Monoclinic Au3In2GaO6 from first principles

This crystal was built from AgInO2 (R-3m) by replacing 33.3% of the In by Ga in an ordered pattern, then replacing Ag by Au.

The geometry is from r2SCAN (our DFT code, 500 eV cutoff) under symmetry constraints. Single-point runs followed with the hybrid HSE06 (VASP). Values from PBEsol (our DFT code) and the machine-learned potential SevenNet-l3i5 follow a separate relaxation.

Computing times, on virtual CPUs of a shared AMD EPYC server
Method | k-points | One run
r2SCAN (our DFT code) | 7×7×6 | 2.3 min on 1 CPU
PBEsol (our DFT code) | 7×7×6 | 67 s on 1 CPU
r2SCAN (our DFT code, second run) | 7×7×6 | 1.8 min on 4 CPUs
MN15-L (VASP) | 7×7×6 | not given
HSE06 (VASP) | 4×4×3 | not given
SevenNet-l3i5 | n/a | under 1 s on 1 CPU
One run is the wall time to compute the 12-atom cell from scratch, at fixed geometry with those k-points, plus any analysis of its bands, orbitals and charges, which differs between methods.

The density of states is a broadened average over interpolated bands, and can be 20% or more from the value at the Fermi level itself.

Property | Method and value
Band gap (eV) | r2SCAN gives 0.22, HSE06 gives 1.03, PBEsol gives 0.00
Formation energy (eV/atom) | r2SCAN gives −1.212, PBEsol gives −1.064, SevenNet-l3i5 gives −1.038
Volume per atom (Å³) | r2SCAN gives 13.76, PBEsol gives 13.66, SevenNet-l3i5 gives 14.39
Bulk modulus (GPa) | PBEsol gives 146, SevenNet-l3i5 gives 129
Density of states within 0.4 eV of E_F (states/eV per atom) | PBEsol gives 0.16
Shear modulus (GPa) | PBEsol gives 42, SevenNet-l3i5 gives 37

At 0 K, r2SCAN finds no imaginary vibration at the zone centre.

The crystal is monoclinic (C2/m). Its primitive cell in extended XYZ format, in Å:
12
Lattice="-4.8127 -2.7786 -0.0056 4.815 -2.7826 0.0028 1.6097 0.9294 6.17" pbc="T T T"
O -1.597 -2.653 2.057
O -0.107 -0.062 2.059
O 1.719 -2.84 2.06
O -3.096 -1.787 4.105
O 3.209 -1.979 4.11
O -0.107 -1.792 4.107
Au 0 0 0
Au 1.644 -2.848 0
Au -1.642 -2.713 -0.003
Ga -1.601 -0.925 3.082
In 0.005 -3.706 3.082
In 1.608 -0.926 3.085